Relaxed structures: MoRh

Biaxial strain was applied to MoRh in the (0001) plane. Positive strain is tensile. Indices refer to the conventional cell of the ordered crystal (R-3m). On the cubic axes of the simpler crystal in which Rh and Mo aren't told apart, (0001) is of the type {111}. The atoms and the rest of the lattice relaxed, so that the only stress is the imposed one.

MoRh (R-3m), -1% biaxial strain in the (0001) plane, relaxed in PBEsol:
{"group": "R-3m", "cell": {"a": 2.694, "c": 13.506}, "sites": [["Mo", "3b", 0, 0, 0.5], ["Rh", "3a", 0, 0, 0]]}

MoRh (R-3m), +1% biaxial strain in the (0001) plane, relaxed in PBEsol:
{"group": "R-3m", "cell": {"a": 2.748, "c": 13.356}, "sites": [["Mo", "3b", 0, 0, 0.5], ["Rh", "3a", 0, 0, 0]]}

MoRh (R-3m), +2% biaxial strain in the (0001) plane, relaxed in PBEsol:
{"group": "R-3m", "cell": {"a": 2.776, "c": 13.286}, "sites": [["Mo", "3b", 0, 0, 0.5], ["Rh", "3a", 0, 0, 0]]}

MoRh (R-3m), +2% biaxial strain in the (0001) plane, other dimensions held, relaxed in PBEsol:
{"group": "R-3m", "cell": {"a": 2.776, "c": 13.428}, "sites": [["Mo", "3b", 0, 0, 0.5], ["Rh", "3a", 0, 0, 0]]}
